Relaxed structures: BaAuSn

Superlattices of BaAuSn and BaAuGa were built with (010) interfaces. Each has n planes of Sn and then n of Ga, and n was varied. Indices refer to the conventional cell of the ordered crystal (Pnma). Each stands free: its atoms and lattice relaxed, so the two kinds of layer share one in-plane lattice. The two pure crystals are given unstrained, in the same structure.

BaAuSn (Pnma), relaxed in r2SCAN:
{"group": "Pnma", "cell": {"a": 8.367, "b": 5.019, "c": 8.244}, "sites": [["Au", "4c", 0.1874, 0.75, 0.5866], ["Ba", "4c", 0.0115, 0.25, 0.8086], ["Sn", "4c", 0.1764, 0.25, 0.4128]]}

BaAuSn (Pnma), relaxed in HSE06:
{"group": "Pnma", "cell": {"a": 8.353, "b": 5.014, "c": 8.269}, "sites": [["Au", "4c", 0.1883, 0.75, 0.5861], ["Ba", "4c", 0.01, 0.25, 0.8075], ["Sn", "4c", 0.1758, 0.25, 0.4138]]}

BaAuSn (Pnma), relaxed in HISS:
{"group": "Pnma", "cell": {"a": 8.35, "b": 4.998, "c": 8.258}, "sites": [["Au", "4c", 0.1887, 0.75, 0.5857], ["Ba", "4c", 0.0092, 0.25, 0.8074], ["Sn", "4c", 0.176, 0.25, 0.4142]]}

Ba2Au2GaSn (Pmc21), 1 + 1 superlattice, relaxed in PBEsol:
{"group": "Pmc2_1", "cell": {"a": 4.872, "b": 7.958, "c": 8.142}, "sites": [["Au", "2a", 0, 0.357, 0.1977], ["Au", "2b", 0.5, 0.1673, 0.8151], ["Ba", "2a", 0, 0.0676, 0.4849], ["Ba", "2b", 0.5, 0.4412, 0.5073], ["Ga", "2a", 0, 0.328, 0.8257], ["Sn", "2b", 0.5, 0.1644, 0.1692]]}

Ba2Au2GaSn (Pmc21), 1 + 1 superlattice, relaxed in HSE06:
{"group": "Pmc2_1", "cell": {"a": 4.828, "b": 8.386, "c": 8.375}, "sites": [["Au", "2a", 0, 0.3532, 0.2189], ["Au", "2b", 0.5, 0.1795, 0.8099], ["Ba", "2a", 0, 0.0506, 0.4873], ["Ba", "2b", 0.5, 0.4558, 0.5031], ["Ga", "2a", 0, 0.3265, 0.8034], ["Sn", "2b", 0.5, 0.1703, 0.1775]]}

Ba2Au2GaSn (Pmc21), 1 + 1 superlattice, relaxed in HISS:
{"group": "Pmc2_1", "cell": {"a": 4.814, "b": 8.371, "c": 8.396}, "sites": [["Au", "2a", 0, 0.3525, 0.2203], ["Au", "2b", 0.5, 0.1806, 0.8098], ["Ba", "2a", 0, 0.0496, 0.488], ["Ba", "2b", 0.5, 0.4566, 0.5027], ["Ga", "2a", 0, 0.3269, 0.8009], ["Sn", "2b", 0.5, 0.171, 0.1784]]}

Ba2Au2GaSn (P21/c), 2 + 2 superlattice, relaxed in PBEsol:
{"group": "P2_1/c", "cell": {"a": 9.855, "b": 7.864, "c": 8.12, "beta": 90.22}, "sites": [["Au", "4e", 0.1348, 0.088, 0.6802], ["Au", "4e", 0.3824, 0.6039, 0.808], ["Ba", "4e", 0.1289, 0.6851, 0.4846], ["Ba", "4e", 0.3792, 0.1816, 0.011], ["Ga", "4e", 0.3774, 0.5801, 0.1604], ["Sn", "4e", 0.1271, 0.0863, 0.3269]]}

Ba2Au2GaSn (P21/c), 2 + 2 superlattice, relaxed in HSE06:
{"group": "P2_1/c", "cell": {"a": 9.959, "b": 8.096, "c": 8.232, "beta": 90.66}, "sites": [["Au", "4e", 0.1343, 0.0862, 0.6815], ["Au", "4e", 0.3808, 0.6033, 0.8007], ["Ba", "4e", 0.1253, 0.6917, 0.486], ["Ba", "4e", 0.3779, 0.1863, 0.0115], ["Ga", "4e", 0.3774, 0.5767, 0.1608], ["Sn", "4e", 0.1287, 0.0853, 0.3242]]}

Ba2Au2GaSn (P21/c), 2 + 2 superlattice, relaxed in HISS:
{"group": "P2_1/c", "cell": {"a": 9.926, "b": 8.08, "c": 8.232, "beta": 90.73}, "sites": [["Au", "4e", 0.1337, 0.0861, 0.6811], ["Au", "4e", 0.3804, 0.603, 0.7994], ["Ba", "4e", 0.1251, 0.6918, 0.4869], ["Ba", "4e", 0.3777, 0.186, 0.0108], ["Ga", "4e", 0.3775, 0.5756, 0.1607], ["Sn", "4e", 0.1289, 0.0851, 0.3243]]}

BaAuGa (Pnma), relaxed in PBEsol:
{"group": "Pnma", "cell": {"a": 7.84, "b": 4.908, "c": 7.716}, "sites": [["Au", "4c", 0.1856, 0.75, 0.607], ["Ba", "4c", 0.0151, 0.25, 0.8208], ["Ga", "4c", 0.159, 0.25, 0.4219]]}

BaAuGa (Pnma), relaxed in HSE06:
{"group": "Pnma", "cell": {"a": 7.864, "b": 5.032, "c": 7.947}, "sites": [["Au", "4c", 0.1902, 0.75, 0.6142], ["Ba", "4c", 0.0214, 0.25, 0.8203], ["Ga", "4c", 0.153, 0.25, 0.4245]]}

BaAuGa (Pnma), relaxed in HISS:
{"group": "Pnma", "cell": {"a": 7.858, "b": 5.031, "c": 7.913}, "sites": [["Au", "4c", 0.1904, 0.75, 0.6161], ["Ba", "4c", 0.0208, 0.25, 0.8216], ["Ga", "4c", 0.1509, 0.25, 0.4249]]}
